Relaxed structures: Ti5MoCo4

One point defect at a time was put into Ti5MoCo4: Ti vacancy (site 1 of 3); Ti vacancy (site 2 of 3). The perfect cell has 40 atoms. Its lattice was held, and the atoms relaxed.

Ti5MoCo4 (P4/mmm), relaxed in BEEF-vdW (VASP):
{"group": "P4/mmm", "cell": {"a": 3.051, "c": 14.747}, "sites": [["Co", "2h", 0.5, 0.5, 0.0965], ["Co", "2h", 0.5, 0.5, 0.2882], ["Mo", "1d", 0.5, 0.5, 0.5], ["Ti", "1a", 0, 0, 0], ["Ti", "2g", 0, 0, 0.1949], ["Ti", "2g", 0, 0, 0.3935]]}

Ti5MoCo4 (P4/mmm), relaxed in r2SCAN+rVV10 (our DFT code):
{"group": "P4/mmm", "cell": {"a": 3.022, "c": 14.611}, "sites": [["Co", "2h", 0.5, 0.5, 0.0962], ["Co", "2h", 0.5, 0.5, 0.2875], ["Mo", "1d", 0.5, 0.5, 0.5], ["Ti", "1a", 0, 0, 0], ["Ti", "2g", 0, 0, 0.1949], ["Ti", "2g", 0, 0, 0.3933]]}

A neutral Ti vacancy (site 1 of 3) in Ti5MoCo4 (P4/mmm), 40-atom cell, relaxed in r2SCAN (our DFT code):
{"group": "I4/mmm", "cell": {"a": 6.059, "c": 29.3}, "sites": [["Co", "16m", 0.2406, 0.2406, 0.4517], ["Co", "16m", 0.246, 0.246, 0.143], ["Mo", "8f", 0.25, 0.25, 0.25], ["Ti", "2b", 0, 0, 0.5], ["Ti", "4c", 0, 0.5, 0], ["Ti", "4e", 0, 0, 0.0885], ["Ti", "4e", 0, 0, 0.1939], ["Ti", "4e", 0, 0, 0.3028], ["Ti", "4e", 0, 0, 0.4021], ["Ti", "8g", 0, 0.5, 0.0969], ["Ti", "8g", 0, 0.5, 0.1964]]}

A neutral Ti vacancy (site 1 of 3) in Ti5MoCo4 (P4/mmm), 40-atom cell, relaxed in PBEsol (our DFT code):
{"group": "I4/mmm", "cell": {"a": 6.021, "c": 29.073}, "sites": [["Co", "16m", 0.2419, 0.2419, 0.4518], ["Co", "16m", 0.2458, 0.2458, 0.1433], ["Mo", "8f", 0.25, 0.25, 0.25], ["Ti", "2b", 0, 0, 0.5], ["Ti", "4c", 0, 0.5, 0], ["Ti", "4e", 0, 0, 0.0886], ["Ti", "4e", 0, 0, 0.194], ["Ti", "4e", 0, 0, 0.3029], ["Ti", "4e", 0, 0, 0.402], ["Ti", "8g", 0, 0.5, 0.0969], ["Ti", "8g", 0, 0.5, 0.1964]]}

A neutral Ti vacancy (site 1 of 3) in Ti5MoCo4 (P4/mmm), 40-atom cell, relaxed in BEEF-vdW (VASP):
{"group": "I4/mmm", "cell": {"a": 6.101, "c": 29.495}, "sites": [["Co", "16m", 0.2428, 0.2428, 0.4517], ["Co", "16m", 0.2463, 0.2463, 0.1434], ["Mo", "8f", 0.25, 0.25, 0.25], ["Ti", "2b", 0, 0, 0.5], ["Ti", "4c", 0, 0.5, 0], ["Ti", "4e", 0, 0, 0.0896], ["Ti", "4e", 0, 0, 0.1944], ["Ti", "4e", 0, 0, 0.303], ["Ti", "4e", 0, 0, 0.4022], ["Ti", "8g", 0, 0.5, 0.097], ["Ti", "8g", 0, 0.5, 0.1965]]}

A neutral Ti vacancy (site 1 of 3) in Ti5MoCo4 (P4/mmm), 40-atom cell, relaxed in r2SCAN+rVV10 (our DFT code):
{"group": "I4/mmm", "cell": {"a": 6.043, "c": 29.222}, "sites": [["Co", "16m", 0.241, 0.241, 0.4518], ["Co", "16m", 0.246, 0.246, 0.143], ["Mo", "8f", 0.25, 0.25, 0.25], ["Ti", "2b", 0, 0, 0.5], ["Ti", "4c", 0, 0.5, 0], ["Ti", "4e", 0, 0, 0.0885], ["Ti", "4e", 0, 0, 0.1938], ["Ti", "4e", 0, 0, 0.3029], ["Ti", "4e", 0, 0, 0.4021], ["Ti", "8g", 0, 0.5, 0.0969], ["Ti", "8g", 0, 0.5, 0.1963]]}

A neutral Ti vacancy (site 2 of 3) in Ti5MoCo4 (P4/mmm), 40-atom cell, relaxed in r2SCAN (our DFT code):
{"group": "I4mm", "cell": {"a": 6.059, "c": 29.3}, "sites": [["Co", "8c", 0.2402, 0.2402, 0.5476], ["Co", "8c", 0.2458, 0.2458, 0.6434], ["Co", "8c", 0.2462, 0.2462, 0.9524], ["Co", "8c", 0.2495, 0.2495, 0.8565], ["Mo", "8c", 0.2489, 0.2489, 0.2492], ["Ti", "2a", 0, 0, 0.0094], ["Ti", "2a", 0, 0, 0.1894], ["Ti", "2a", 0, 0, 0.3021], ["Ti", "2a", 0, 0, 0.4023], ["Ti", "2a", 0, 0, 0.5004], ["Ti", "2a", 0, 0, 0.599], ["Ti", "2a", 0, 0, 0.6966], ["Ti", "2a", 0, 0, 0.8039], ["Ti", "2a", 0, 0, 0.9051], ["Ti", "4b", 0, 0.5, 0.0006], ["Ti", "4b", 0, 0.5, 0.0974], ["Ti", "4b", 0, 0.5, 0.1957], ["Ti", "4b", 0, 0.5, 0.3028], ["Ti", "4b", 0, 0.5, 0.4026]]}

A neutral Ti vacancy (site 2 of 3) in Ti5MoCo4 (P4/mmm), 40-atom cell, relaxed in PBEsol (our DFT code):
{"group": "I4mm", "cell": {"a": 6.021, "c": 29.073}, "sites": [["Co", "8c", 0.2418, 0.2418, 0.5479], ["Co", "8c", 0.2461, 0.2461, 0.9524], ["Co", "8c", 0.2475, 0.2475, 0.6434], ["Co", "8c", 0.2495, 0.2495, 0.8561], ["Mo", "8c", 0.2489, 0.2489, 0.2491], ["Ti", "2a", 0, 0, 0.009], ["Ti", "2a", 0, 0, 0.1895], ["Ti", "2a", 0, 0, 0.3023], ["Ti", "2a", 0, 0, 0.4024], ["Ti", "2a", 0, 0, 0.5005], ["Ti", "2a", 0, 0, 0.5992], ["Ti", "2a", 0, 0, 0.6964], ["Ti", "2a", 0, 0, 0.8039], ["Ti", "2a", 0, 0, 0.9049], ["Ti", "4b", 0, 0.5, 0.0006], ["Ti", "4b", 0, 0.5, 0.0975], ["Ti", "4b", 0, 0.5, 0.1956], ["Ti", "4b", 0, 0.5, 0.3029], ["Ti", "4b", 0, 0.5, 0.4027]]}

A neutral Ti vacancy (site 2 of 3) in Ti5MoCo4 (P4/mmm), 40-atom cell, relaxed in BEEF-vdW (VASP):
{"group": "I4mm", "cell": {"a": 6.101, "c": 29.495}, "sites": [["Co", "8c", 0.2425, 0.2425, 0.548], ["Co", "8c", 0.2463, 0.2463, 0.9523], ["Co", "8c", 0.2478, 0.2478, 0.6435], ["Co", "8c", 0.2496, 0.2496, 0.856], ["Mo", "8c", 0.2489, 0.2489, 0.2492], ["Ti", "2a", 0, 0, 0.0082], ["Ti", "2a", 0, 0, 0.1904], ["Ti", "2a", 0, 0, 0.3024], ["Ti", "2a", 0, 0, 0.4025], ["Ti", "2a", 0, 0, 0.5006], ["Ti", "2a", 0, 0, 0.5992], ["Ti", "2a", 0, 0, 0.6964], ["Ti", "2a", 0, 0, 0.8036], ["Ti", "2a", 0, 0, 0.9046], ["Ti", "4b", 0, 0.5, 0.0005], ["Ti", "4b", 0, 0.5, 0.0975], ["Ti", "4b", 0, 0.5, 0.1958], ["Ti", "4b", 0, 0.5, 0.3028], ["Ti", "4b", 0, 0.5, 0.4026]]}

A neutral Ti vacancy (site 2 of 3) in Ti5MoCo4 (P4/mmm), 40-atom cell, relaxed in r2SCAN+rVV10 (our DFT code):
{"group": "I4mm", "cell": {"a": 6.043, "c": 29.222}, "sites": [["Co", "8c", 0.2405, 0.2405, 0.5477], ["Co", "8c", 0.2462, 0.2462, 0.6433], ["Co", "8c", 0.2462, 0.2462, 0.9524], ["Co", "8c", 0.2494, 0.2494, 0.8564], ["Mo", "8c", 0.2489, 0.2489, 0.2492], ["Ti", "2a", 0, 0, 0.0094], ["Ti", "2a", 0, 0, 0.1893], ["Ti", "2a", 0, 0, 0.3022], ["Ti", "2a", 0, 0, 0.4023], ["Ti", "2a", 0, 0, 0.5003], ["Ti", "2a", 0, 0, 0.599], ["Ti", "2a", 0, 0, 0.6965], ["Ti", "2a", 0, 0, 0.804], ["Ti", "2a", 0, 0, 0.9051], ["Ti", "4b", 0, 0.5, 0.0006], ["Ti", "4b", 0, 0.5, 0.0973], ["Ti", "4b", 0, 0.5, 0.1956], ["Ti", "4b", 0, 0.5, 0.3029], ["Ti", "4b", 0, 0.5, 0.4027]]}
